Relaxed structures: WMo2S2Se2Te2

In WMo2S2Se2Te2, every Mo atom was replaced by Ti, Nb, Ta or Re. Each began in the structure of WMo2S2Se2Te2, and the atoms and the lattice relaxed within its symmetry.

WMo2S2Se2Te2 (P3m1), relaxed in r2SCAN+rVV10:
{"group": "P3m1", "cell": {"a": 3.325, "c": 41.127}, "sites": [["Mo", "1a", 0, 0, 0.1717], ["Mo", "1a", 0, 0, 0.6721], ["Mo", "1b", "1/3", "2/3", 0.3398], ["Mo", "1b", "1/3", "2/3", 0.8404], ["S", "1b", "1/3", "2/3", 0.0406], ["S", "1b", "1/3", "2/3", 0.4667], ["S", "1b", "1/3", "2/3", 0.5402], ["S", "1b", "1/3", "2/3", 0.9669], ["Se", "1a", 0, 0, 0.3], ["Se", "1b", "1/3", "2/3", 0.132], ["Se", "1b", "1/3", "2/3", 0.632], ["Se", "1b", "1/3", "2/3", 0.7123], ["Te", "1a", 0, 0, 0.3858], ["Te", "1a", 0, 0, 0.7946], ["Te", "1a", 0, 0, 0.8862], ["Te", "1b", "1/3", "2/3", 0.2178], ["W", "1a", 0, 0, 0.0038], ["W", "1a", 0, 0, 0.5035]]}

WMo2S2Se2Te2 (P3m1), relaxed in rVV10:
{"group": "P3m1", "cell": {"a": 3.376, "c": 41.02}, "sites": [["Mo", "1a", 0, 0, 0.1708], ["Mo", "1a", 0, 0, 0.6712], ["Mo", "1b", "1/3", "2/3", 0.34], ["Mo", "1b", "1/3", "2/3", 0.8405], ["S", "1b", "1/3", "2/3", 0.0418], ["S", "1b", "1/3", "2/3", 0.4669], ["S", "1b", "1/3", "2/3", 0.5416], ["S", "1b", "1/3", "2/3", 0.9671], ["Se", "1a", 0, 0, 0.2994], ["Se", "1b", "1/3", "2/3", 0.1302], ["Se", "1b", "1/3", "2/3", 0.6302], ["Se", "1b", "1/3", "2/3", 0.7122], ["Te", "1a", 0, 0, 0.3869], ["Te", "1a", 0, 0, 0.7939], ["Te", "1a", 0, 0, 0.8872], ["Te", "1b", "1/3", "2/3", 0.2177], ["W", "1a", 0, 0, 0.0045], ["W", "1a", 0, 0, 0.5043]]}

WTi2S2Se2Te2 (P3m1), relaxed in rVV10:
{"group": "P3m1", "cell": {"a": 3.443, "c": 40.762}, "sites": [["S", "1b", "1/3", "2/3", 0.0429], ["S", "1b", "1/3", "2/3", 0.4687], ["S", "1b", "1/3", "2/3", 0.543], ["S", "1b", "1/3", "2/3", 0.9687], ["Se", "1a", 0, 0, 0.2997], ["Se", "1b", "1/3", "2/3", 0.1291], ["Se", "1b", "1/3", "2/3", 0.6304], ["Se", "1b", "1/3", "2/3", 0.7112], ["Te", "1a", 0, 0, 0.3873], ["Te", "1a", 0, 0, 0.7927], ["Te", "1a", 0, 0, 0.888], ["Te", "1b", "1/3", "2/3", 0.2167], ["Ti", "1a", 0, 0, 0.1675], ["Ti", "1a", 0, 0, 0.6705], ["Ti", "1b", "1/3", "2/3", 0.3381], ["Ti", "1b", "1/3", "2/3", 0.8402], ["W", "1a", 0, 0, 0.0059], ["W", "1a", 0, 0, 0.5059]]}

WNb2S2Se2Te2 (P3m1), relaxed in rVV10:
{"group": "P3m1", "cell": {"a": 3.446, "c": 40.99}, "sites": [["Nb", "1a", 0, 0, 0.1696], ["Nb", "1a", 0, 0, 0.6701], ["Nb", "1b", "1/3", "2/3", 0.3387], ["Nb", "1b", "1/3", "2/3", 0.8408], ["S", "1b", "1/3", "2/3", 0.0436], ["S", "1b", "1/3", "2/3", 0.4674], ["S", "1b", "1/3", "2/3", 0.5412], ["S", "1b", "1/3", "2/3", 0.9699], ["Se", "1a", 0, 0, 0.2976], ["Se", "1b", "1/3", "2/3", 0.1286], ["Se", "1b", "1/3", "2/3", 0.6283], ["Se", "1b", "1/3", "2/3", 0.7119], ["Te", "1a", 0, 0, 0.3874], ["Te", "1a", 0, 0, 0.7919], ["Te", "1a", 0, 0, 0.8897], ["Te", "1b", "1/3", "2/3", 0.2184], ["W", "1a", 0, 0, 0.0068], ["W", "1a", 0, 0, 0.5043]]}

WTa2S2Se2Te2 (P3m1), relaxed in rVV10:
{"group": "P3m1", "cell": {"a": 3.446, "c": 40.962}, "sites": [["S", "1b", "1/3", "2/3", 0.0436], ["S", "1b", "1/3", "2/3", 0.467], ["S", "1b", "1/3", "2/3", 0.5409], ["S", "1b", "1/3", "2/3", 0.9699], ["Se", "1a", 0, 0, 0.298], ["Se", "1b", "1/3", "2/3", 0.1289], ["Se", "1b", "1/3", "2/3", 0.6282], ["Se", "1b", "1/3", "2/3", 0.7116], ["Ta", "1a", 0, 0, 0.1698], ["Ta", "1a", 0, 0, 0.6699], ["Ta", "1b", "1/3", "2/3", 0.3389], ["Ta", "1b", "1/3", "2/3", 0.8409], ["Te", "1a", 0, 0, 0.3875], ["Te", "1a", 0, 0, 0.792], ["Te", "1a", 0, 0, 0.8898], ["Te", "1b", "1/3", "2/3", 0.2184], ["W", "1a", 0, 0, 0.0068], ["W", "1a", 0, 0, 0.504]]}

WRe2S2Se2Te2 (P3m1), unstable to distortion according to a learned potential, relaxed in rVV10:
{"group": "P3m1", "cell": {"a": 3.317, "c": 41.473}, "sites": [["Re", "1a", 0, 0, 0.1684], ["Re", "1a", 0, 0, 0.6707], ["Re", "1b", "1/3", "2/3", 0.3397], ["Re", "1b", "1/3", "2/3", 0.8403], ["S", "1b", "1/3", "2/3", 0.0415], ["S", "1b", "1/3", "2/3", 0.4685], ["S", "1b", "1/3", "2/3", 0.5433], ["S", "1b", "1/3", "2/3", 0.9667], ["Se", "1a", 0, 0, 0.2998], ["Se", "1b", "1/3", "2/3", 0.1286], ["Se", "1b", "1/3", "2/3", 0.6298], ["Se", "1b", "1/3", "2/3", 0.7121], ["Te", "1a", 0, 0, 0.389], ["Te", "1a", 0, 0, 0.7925], ["Te", "1a", 0, 0, 0.8876], ["Te", "1b", "1/3", "2/3", 0.218], ["W", "1a", 0, 0, 0.0041], ["W", "1a", 0, 0, 0.5059]]}

WTi2S2Se2Te2 (P3m1), held on the lattice of WMo2S2Se2Te2, relaxed in r2SCAN+rVV10:
{"group": "P3m1", "cell": {"a": 3.325, "c": 41.127}, "sites": [["S", "1b", "1/3", "2/3", 0.0427], ["S", "1b", "1/3", "2/3", 0.4681], ["S", "1b", "1/3", "2/3", 0.5417], ["S", "1b", "1/3", "2/3", 0.9692], ["Se", "1a", 0, 0, 0.2999], ["Se", "1b", "1/3", "2/3", 0.1304], ["Se", "1b", "1/3", "2/3", 0.6308], ["Se", "1b", "1/3", "2/3", 0.7105], ["Te", "1a", 0, 0, 0.3867], ["Te", "1a", 0, 0, 0.7923], ["Te", "1a", 0, 0, 0.8881], ["Te", "1b", "1/3", "2/3", 0.2173], ["Ti", "1a", 0, 0, 0.1687], ["Ti", "1a", 0, 0, 0.6705], ["Ti", "1b", "1/3", "2/3", 0.3382], ["Ti", "1b", "1/3", "2/3", 0.8403], ["W", "1a", 0, 0, 0.006], ["W", "1a", 0, 0, 0.505]]}

WTi2S2Se2Te2 (P3m1), held on the lattice of WMo2S2Se2Te2, relaxed in rVV10:
{"group": "P3m1", "cell": {"a": 3.376, "c": 41.022}, "sites": [["S", "1b", "1/3", "2/3", 0.0438], ["S", "1b", "1/3", "2/3", 0.4684], ["S", "1b", "1/3", "2/3", 0.5432], ["S", "1b", "1/3", "2/3", 0.9692], ["Se", "1a", 0, 0, 0.2993], ["Se", "1b", "1/3", "2/3", 0.1288], ["Se", "1b", "1/3", "2/3", 0.6293], ["Se", "1b", "1/3", "2/3", 0.7104], ["Te", "1a", 0, 0, 0.3879], ["Te", "1a", 0, 0, 0.7915], ["Te", "1a", 0, 0, 0.889], ["Te", "1b", "1/3", "2/3", 0.2173], ["Ti", "1a", 0, 0, 0.1676], ["Ti", "1a", 0, 0, 0.6697], ["Ti", "1b", "1/3", "2/3", 0.3383], ["Ti", "1b", "1/3", "2/3", 0.8403], ["W", "1a", 0, 0, 0.0066], ["W", "1a", 0, 0, 0.5058]]}
